Computed properties of Zr2Rh2GaAl (P-6m2)

Zr2Rh2GaAl was derived from Ti2Rh2GaAl (P-6m2) by replacing Ti by Zr.

r2SCAN: meta-GGA DFT (our DFT code), gave the structure
HSE06: hybrid DFT (our DFT code), relaxed for itself
PBEsol: plane-wave DFT (our DFT code), relaxed for itself
MACE-MPA-0: machine-learned potential, relaxed for itself

Computing times, on virtual CPUs of a shared AMD EPYC server
Method | k-points | One run
r2SCAN (our DFT code) | 9×9×7 | 42 s on 1 CPU
r2SCAN (VASP) | 9×9×7 | not given
PBEsol (our DFT code) | 9×9×7 | 35 s on 1 CPU
LAK (VASP) | 9×9×7 | not given
HSE06 (our DFT code) | 7×7×6 | 59 s on 4 CPUs
MACE-MPA-0 | n/a | under 1 s on 1 CPU
One run is the wall time to compute the 6-atom cell from scratch, at fixed geometry with those k-points, plus any analysis of its bands, orbitals and charges, which differs between methods.

A machine-learned potential finds that this structure, once disturbed, distorts and gains at least 63 meV per atom. HSE06 tends to make a metal's bands too wide and its moments too large, so a GGA is often nearer to measurement. The density of states is a broadened average over interpolated bands, and can be 20% or more from the value at the Fermi level itself.

Property | r2SCAN | HSE06 | PBEsol | MACE-MPA-0
Formation energy (eV/atom) | −0.825 | −0.926 | −0.791 | −0.775
Volume per atom (Å³) | 16.53 | 16.39 | 16.16 | 17.07
Bulk modulus (GPa) | n/a | n/a | 161 | 143
Density of states at E_F (states/eV per atom) | 0.60 | 0.45 | 0.59 | n/a
Shear modulus (GPa) | n/a | n/a | 58 | 41
Debye temperature from elasticity (K) | n/a | n/a | 350 | 299
Highest phonon at Γ (cm⁻¹) | n/a | 319 | 324 | 314

It has no band gap in r2SCAN, and the states at the Fermi level are mainly Zr d and Rh d. It has none in HSE06 either.

At 0 K, PBEsol finds no imaginary vibration at the zone centre, though MACE-MPA-0 finds it unstable, with imaginary vibration in a supercell of 48 atoms (down to 45i cm⁻¹).

{"space_group": "P-6m2 (No. 187)", "abc_angstrom": [4.49, 4.49, 5.682], "angles": [90, 90, 120], "sites": [["Al", "1e", 0.6667, 0.3333, 0], ["Zr", "2g", 0, 0, 0.2534], ["Ga", "1d", 0.3333, 0.6667, 0.5], ["Rh", "1c", 0.3333, 0.6667, 0], ["Rh", "1f", 0.6667, 0.3333, 0.5]]}